Relaxed structures: WMo3STe7

The amount of Bi in WMo3STe7 was varied, by putting it in place of one Mo atom (site 2 of 3) in cells of 36 and 24 atoms. In each cell the atoms and the lattice relaxed.

Bi substituting for Mo (site 2 of 3) in WMo3STe7 (P3m1), 11.1% Bi, relaxed in rev-vdW-DF2 (VASP):
{"group": "P31m", "cell": {"a": 6.131, "c": 27.682}, "sites": [["Bi", "1a", 0, 0, 0.3663], ["Mo", "2b", "1/3", "2/3", 0.3671], ["Mo", "3c", 0, 0.3319, 0.6248], ["Mo", "3c", 0, 0.3327, 0.1346], ["S", "1a", 0, 0, 0.1859], ["S", "2b", "1/3", "2/3", 0.1853], ["Te", "1a", 0, 0, 0.0681], ["Te", "1a", 0, 0, 0.5586], ["Te", "1a", 0, 0, 0.6905], ["Te", "2b", "1/3", "2/3", 0.0683], ["Te", "2b", "1/3", "2/3", 0.5596], ["Te", "2b", "1/3", "2/3", 0.6901], ["Te", "3c", 0, 0.3333, 0.9447], ["Te", "3c", 0, 0.3334, 0.8131], ["Te", "3c", 0, 0.3769, 0.4377], ["Te", "3c", 0, 0.379, 0.2961], ["W", "1a", 0, 0, 0.8789], ["W", "2b", "1/3", "2/3", 0.8789]]}
